Crystal record: TaRuPd4 (F-43m)

TaRuPd4 was derived from TaRuNi4 (F-43m) by replacing Ni by Pd.

Our DFT code relaxed the cell in r2SCAN, with our DFT code's soft PAW datasets, plane waves to 500 eV, Gaussian smearing of 0.1 eV. That geometry also served for PBEsol+SOC (VASP). A copy was also relaxed with the hybrid HISS (our DFT code) and PBEsol (our DFT code).

Computing times, on virtual CPUs of a shared AMD EPYC server
Method | k-points | One run
r2SCAN (our DFT code) | 9×9×9 | 80 s on 1 CPU
PBEsol (our DFT code) | 9×9×9 | 53 s on 1 CPU
PBEsol+SOC (VASP) | 9×9×9 | not given
LAK (VASP) | 9×9×9 | not given
MS-B86bl (VASP) | 9×9×9 | not given
HISS (our DFT code) | 7×7×7 | 56 s on 8 CPUs
PBEsol+DMFT (w2dynamics) | 14×14×14 | not given
One run is the wall time to compute the 6-atom cell from scratch, at fixed geometry with those k-points, plus any analysis of its bands, orbitals and charges, which differs between methods. DMFT's k-points and times are for primitive cells, which can have fewer atoms, and one run covers its bands and all the iterations of its loop.

A machine-learned potential finds that this structure, once disturbed, distorts and gains at least 342 meV per atom. r2SCAN tends to overstate a metal's moments. HISS tends to make a metal's bands too wide and its moments too large, so a GGA is often nearer to measurement. HISS is a doubly range-separated hybrid on PBE, with exact exchange only at middle range. The density of states is a broadened average over interpolated bands, and can be 20% or more from the value at the Fermi level itself. The spins were started parallel, and another order may lie lower.

The crystal is cubic (F-43m). Its primitive cell in fractional coordinates:
a, b, c = 5.094, 5.094, 5.094 Å; α, β, γ = 60°, 60°, 60°
Pd 0.3752 0.8744 0.3752
Pd 0.3752 0.3752 0.8744
Pd 0.3752 0.3752 0.3752
Pd 0.8744 0.3752 0.3752
Ru 0.75 0.75 0.75
Ta 0 0 0

Property | r2SCAN | HISS | PBEsol | PBEsol+SOC
Formation energy (eV/atom) | 0.141 | n/a | 0.149 | n/a
Spin moment per atom (μB) | 0.25 | 0.33 | 0.14 | 0.15
Volume per atom (Å³) | 15.58 | 15.61 | 15.16 | n/a
Bulk modulus (GPa) | 207 | n/a | 230 | n/a
Density of states at E_F (states/eV per atom) | 0.64 | 0.38 | 0.89 | 0.91
Shear modulus (GPa) | 83 | n/a | 88 | n/a

It has no band gap in r2SCAN, and the states at the Fermi level are mainly Pd d and Ru d. It has none in HISS either. Dynamical mean-field theory (PBEsol+DMFT in w2dynamics; U = 5.1 eV and J = 0.7 eV on Pd d; U = 4.7 eV and J = 0.62 eV on Ru d) describes the paramagnet at 600 K. Such results depend on U and J. The paramagnet is a metal whose quasiparticles are damped, so its mass enhancement is rough. It has a mass enhancement of 1.9 and unscreened d moments of up to 0.9 μB.

At 0 K, PBEsol finds it unstable, with imaginary vibration at the zone centre (down to 66i cm⁻¹). In r2SCAN it is unstable against its elements.